Computed properties of CuAu2In2 (P-3m1)

CuAu2In2 was derived from CoAu2In2 (P-3m1; itself made from Au3In2 by substitution) by replacing Co by Cu.

VASP relaxed the cell in r2SCAN, with PBE PAW potentials (Cu, In_d, Au), a 500 eV cutoff, Gaussian smearing of 0.1 eV. A copy was also relaxed with PBEsol (VASP) and the machine-learned potential PET-OMat-S.

Computing times, on virtual CPUs of a shared Intel Xeon server
Method | k-points | One run
r2SCAN (VASP) | 10×10×7 | 2.9 min on 4 CPUs
PBEsol (VASP) | 10×10×7 | 93 s on 1 CPU
PET-OMat-S | n/a | under 1 s on 1 CPU
One run is the wall time to compute the 5-atom cell from scratch, at fixed geometry with those k-points, plus any analysis of its bands, orbitals and charges, which differs between methods.

The density of states is a broadened average over interpolated bands, and can be 20% or more from the value at the Fermi level itself.

data_CuAu2In2
_symmetry_space_group_name_H-M 'P-3m1'
_symmetry_Int_Tables_number 164
_cell_length_a 4.502
_cell_length_b 4.502
_cell_length_c 5.626
_cell_angle_alpha 90
_cell_angle_beta 90
_cell_angle_gamma 120
loop_
_atom_site_label
_atom_site_fract_x
_atom_site_fract_y
_atom_site_fract_z
Cu1 0 0 0
In1 0.6667 0.3333 0.3408
Au1 0.3333 0.6667 0.1601

Method | Formation energy (eV/atom) | Volume per atom (Å³) | Density of states at E_F (states/eV per atom)
r2SCAN | −0.167 | 19.75 | 0.22
PBEsol | −0.128 | 19.28 | 0.23
PET-OMat-S | −0.125 | 20.46 | n/a

It has no band gap in r2SCAN.

At 0 K, PET-OMat-S finds almost no stiffness against one strain.